Relaxed structures: MoGe2

In MoGe2, one Ge atom in 18 was replaced by Ag, Cd or Pt. All runs used one cell of 27 atoms, in which the atoms and the lattice relaxed.

MoGe2 (I4/mmm), relaxed in HSE12s (our DFT code):
{"group": "I4/mmm", "cell": {"a": 3.297, "c": 8.139}, "sites": [["Ge", "4e", 0, 0, 0.3386], ["Mo", "2a", 0, 0, 0]]}

MoGe2 (I4/mmm), relaxed in optB88-vdW (CP2K):
{"group": "I4/mmm", "cell": {"a": 3.374, "c": 8.414}, "sites": [["Ge", "4e", 0, 0, 0.3397], ["Mo", "2a", 0, 0, 0]]}

Ag substituting for Ge in MoGe2 (I4/mmm), 1 in 18, relaxed in r2SCAN (our DFT code):
{"group": "I4mm", "cell": {"a": 9.95, "c": 8.293}, "sites": [["Ag", "2a", 0, 0, 0.9962], ["Ge", "2a", 0, 0, 0.3153], ["Ge", "8c", 0.1634, 0.1634, 0.8291], ["Ge", "8c", 0.1665, 0.1665, 0.5023], ["Ge", "8d", 0, 0.329, 0.0071], ["Ge", "8d", 0, 0.3351, 0.3307], ["Mo", "2a", 0, 0, 0.6522], ["Mo", "8c", 0.173, 0.173, 0.1731], ["Mo", "8d", 0, 0.3345, 0.6667]]}

Ag substituting for Ge in MoGe2 (I4/mmm), 1 in 18, relaxed in PBEsol (our DFT code):
{"group": "I4mm", "cell": {"a": 9.886, "c": 8.274}, "sites": [["Ag", "2a", 0, 0, 0.9966], ["Ge", "2a", 0, 0, 0.3152], ["Ge", "8c", 0.1631, 0.1631, 0.8299], ["Ge", "8c", 0.1665, 0.1665, 0.5021], ["Ge", "8d", 0, 0.3296, 0.0067], ["Ge", "8d", 0, 0.335, 0.3308], ["Mo", "2a", 0, 0, 0.653], ["Mo", "8c", 0.1728, 0.1728, 0.1726], ["Mo", "8d", 0, 0.3343, 0.6667]]}

Ag substituting for Ge in MoGe2 (I4/mmm), 1 in 18, relaxed in r2SCAN+SOC (our DFT code):
{"group": "I4mm", "cell": {"a": 9.951, "c": 8.29}, "sites": [["Ag", "2a", 0, 0, 0.9963], ["Ge", "2a", 0, 0, 0.3152], ["Ge", "8c", 0.1634, 0.1634, 0.8294], ["Ge", "8c", 0.1665, 0.1665, 0.5024], ["Ge", "8d", 0, 0.3292, 0.007], ["Ge", "8d", 0, 0.335, 0.3306], ["Mo", "2a", 0, 0, 0.6522], ["Mo", "8c", 0.1731, 0.1731, 0.1729], ["Mo", "8d", 0, 0.3345, 0.6668]]}

Ag substituting for Ge in MoGe2 (I4/mmm), 1 in 18, relaxed in HSE12s (our DFT code):
{"group": "I4mm", "cell": {"a": 9.88, "c": 8.249}, "sites": [["Ag", "2a", 0, 0, 0.9966], ["Ge", "2a", 0, 0, 0.3165], ["Ge", "8c", 0.1635, 0.1635, 0.8288], ["Ge", "8c", 0.1667, 0.1667, 0.5024], ["Ge", "8d", 0, 0.3289, 0.007], ["Ge", "8d", 0, 0.3352, 0.3307], ["Mo", "2a", 0, 0, 0.6514], ["Mo", "8c", 0.173, 0.173, 0.1732], ["Mo", "8d", 0, 0.3345, 0.6668]]}

Ag substituting for Ge in MoGe2 (I4/mmm), 1 in 18, relaxed in HSE06 (our DFT code):
{"group": "I4mm", "cell": {"a": 9.898, "c": 8.268}, "sites": [["Ag", "2a", 0, 0, 0.9966], ["Ge", "2a", 0, 0, 0.316], ["Ge", "8c", 0.1633, 0.1633, 0.829], ["Ge", "8c", 0.1666, 0.1666, 0.5024], ["Ge", "8d", 0, 0.329, 0.0071], ["Ge", "8d", 0, 0.3351, 0.3306], ["Mo", "2a", 0, 0, 0.6518], ["Mo", "8c", 0.1729, 0.1729, 0.173], ["Mo", "8d", 0, 0.3344, 0.6668]]}

Cd substituting for Ge in MoGe2 (I4/mmm), 1 in 18, relaxed in r2SCAN (our DFT code):
{"group": "I4mm", "cell": {"a": 9.971, "c": 8.297}, "sites": [["Cd", "2a", 0, 0, 0.9959], ["Ge", "2a", 0, 0, 0.321], ["Ge", "8c", 0.1665, 0.1665, 0.5032], ["Ge", "8c", 0.1667, 0.1667, 0.8264], ["Ge", "8d", 0, 0.33, 0.007], ["Ge", "8d", 0, 0.335, 0.3306], ["Mo", "2a", 0, 0, 0.6537], ["Mo", "8c", 0.1722, 0.1722, 0.1737], ["Mo", "8d", 0, 0.3347, 0.6666]]}

Cd substituting for Ge in MoGe2 (I4/mmm), 1 in 18, relaxed in PBEsol (our DFT code):
{"group": "I4mm", "cell": {"a": 9.907, "c": 8.277}, "sites": [["Cd", "2a", 0, 0, 0.9964], ["Ge", "2a", 0, 0, 0.3212], ["Ge", "8c", 0.1664, 0.1664, 0.8271], ["Ge", "8c", 0.1665, 0.1665, 0.5029], ["Ge", "8d", 0, 0.3304, 0.0066], ["Ge", "8d", 0, 0.3348, 0.3306], ["Mo", "2a", 0, 0, 0.6545], ["Mo", "8c", 0.172, 0.172, 0.1732], ["Mo", "8d", 0, 0.3346, 0.6666]]}

Cd substituting for Ge in MoGe2 (I4/mmm), 1 in 18, relaxed in r2SCAN+SOC (our DFT code):
{"group": "I4mm", "cell": {"a": 9.971, "c": 8.294}, "sites": [["Cd", "2a", 0, 0, 0.9959], ["Ge", "2a", 0, 0, 0.321], ["Ge", "8c", 0.1665, 0.1665, 0.5032], ["Ge", "8c", 0.1667, 0.1667, 0.8265], ["Ge", "8d", 0, 0.3301, 0.0069], ["Ge", "8d", 0, 0.3349, 0.3305], ["Mo", "2a", 0, 0, 0.6537], ["Mo", "8c", 0.1722, 0.1722, 0.1736], ["Mo", "8d", 0, 0.3347, 0.6666]]}

Cd substituting for Ge in MoGe2 (I4/mmm), 1 in 18, relaxed in HSE12s (our DFT code):
{"group": "I4mm", "cell": {"a": 9.902, "c": 8.25}, "sites": [["Cd", "2a", 0, 0, 0.996], ["Ge", "2a", 0, 0, 0.3216], ["Ge", "8c", 0.1665, 0.1665, 0.5033], ["Ge", "8c", 0.1669, 0.1669, 0.8262], ["Ge", "8d", 0, 0.3301, 0.0069], ["Ge", "8d", 0, 0.335, 0.3306], ["Mo", "2a", 0, 0, 0.6533], ["Mo", "8c", 0.1722, 0.1722, 0.1737], ["Mo", "8d", 0, 0.3347, 0.6666]]}

Cd substituting for Ge in MoGe2 (I4/mmm), 1 in 18, relaxed in HSE06 (our DFT code):
{"group": "I4mm", "cell": {"a": 9.92, "c": 8.27}, "sites": [["Cd", "2a", 0, 0, 0.996], ["Ge", "2a", 0, 0, 0.3213], ["Ge", "8c", 0.1665, 0.1665, 0.5033], ["Ge", "8c", 0.1668, 0.1668, 0.8263], ["Ge", "8d", 0, 0.3301, 0.0069], ["Ge", "8d", 0, 0.3349, 0.3305], ["Mo", "2a", 0, 0, 0.6536], ["Mo", "8c", 0.1721, 0.1721, 0.1736], ["Mo", "8d", 0, 0.3346, 0.6666]]}

Pt substituting for Ge in MoGe2 (I4/mmm), 1 in 18, relaxed in r2SCAN (our DFT code):
{"group": "I4mm", "cell": {"a": 9.938, "c": 8.284}, "sites": [["Ge", "2a", 0, 0, 0.3122], ["Ge", "8c", 0.1597, 0.1597, 0.8323], ["Ge", "8c", 0.1671, 0.1671, 0.5033], ["Ge", "8d", 0, 0.3314, 0.0075], ["Ge", "8d", 0, 0.3344, 0.3301], ["Mo", "2a", 0, 0, 0.6511], ["Mo", "8c", 0.1706, 0.1706, 0.1711], ["Mo", "8d", 0, 0.3336, 0.6671], ["Pt", "2a", 0, 0, 0.9907]]}

Pt substituting for Ge in MoGe2 (I4/mmm), 1 in 18, relaxed in PBEsol (our DFT code):
{"group": "I4mm", "cell": {"a": 9.876, "c": 8.27}, "sites": [["Ge", "2a", 0, 0, 0.3128], ["Ge", "8c", 0.1599, 0.1599, 0.8325], ["Ge", "8c", 0.1671, 0.1671, 0.5029], ["Ge", "8d", 0, 0.3315, 0.0072], ["Ge", "8d", 0, 0.3345, 0.3303], ["Mo", "2a", 0, 0, 0.652], ["Mo", "8c", 0.1706, 0.1706, 0.171], ["Mo", "8d", 0, 0.3335, 0.667], ["Pt", "2a", 0, 0, 0.9918]]}

Pt substituting for Ge in MoGe2 (I4/mmm), 1 in 18, relaxed in r2SCAN+SOC (our DFT code):
{"group": "I4mm", "cell": {"a": 9.939, "c": 8.281}, "sites": [["Ge", "2a", 0, 0, 0.3122], ["Ge", "8c", 0.1598, 0.1598, 0.8324], ["Ge", "8c", 0.1672, 0.1672, 0.5034], ["Ge", "8d", 0, 0.3316, 0.0075], ["Ge", "8d", 0, 0.3344, 0.33], ["Mo", "2a", 0, 0, 0.6517], ["Mo", "8c", 0.1704, 0.1704, 0.171], ["Mo", "8d", 0, 0.3335, 0.667], ["Pt", "2a", 0, 0, 0.9908]]}

Pt substituting for Ge in MoGe2 (I4/mmm), 1 in 18, relaxed in HSE12s (our DFT code):
{"group": "I4mm", "cell": {"a": 9.864, "c": 8.242}, "sites": [["Ge", "2a", 0, 0, 0.3137], ["Ge", "8c", 0.1594, 0.1594, 0.8317], ["Ge", "8c", 0.1674, 0.1674, 0.5034], ["Ge", "8d", 0, 0.3312, 0.0079], ["Ge", "8d", 0, 0.3345, 0.3301], ["Mo", "2a", 0, 0, 0.6501], ["Mo", "8c", 0.1702, 0.1702, 0.1716], ["Mo", "8d", 0, 0.3335, 0.6668], ["Pt", "2a", 0, 0, 0.9904]]}

Pt substituting for Ge in MoGe2 (I4/mmm), 1 in 18, relaxed in HSE06 (our DFT code):
{"group": "I4mm", "cell": {"a": 9.883, "c": 8.262}, "sites": [["Ge", "2a", 0, 0, 0.3134], ["Ge", "8c", 0.1595, 0.1595, 0.8317], ["Ge", "8c", 0.1674, 0.1674, 0.5034], ["Ge", "8d", 0, 0.3312, 0.0079], ["Ge", "8d", 0, 0.3345, 0.3301], ["Mo", "2a", 0, 0, 0.6503], ["Mo", "8c", 0.1702, 0.1702, 0.1715], ["Mo", "8d", 0, 0.3334, 0.6669], ["Pt", "2a", 0, 0, 0.9905]]}

Pt substituting for Ge in MoGe2 (I4/mmm), 1 in 18, relaxed in optB88-vdW (CP2K):
{"group": "I4mm", "cell": {"a": 10.111, "c": 8.474}, "sites": [["Ge", "2a", 0, 0, 0.3075], ["Ge", "8c", 0.1595, 0.1595, 0.8316], ["Ge", "8c", 0.1668, 0.1668, 0.5047], ["Ge", "8d", 0, 0.3315, 0.0091], ["Ge", "8d", 0, 0.3348, 0.3287], ["Mo", "2a", 0, 0, 0.6538], ["Mo", "8c", 0.1704, 0.1704, 0.1706], ["Mo", "8d", 0, 0.3337, 0.6669], ["Pt", "2a", 0, 0, 0.992]]}
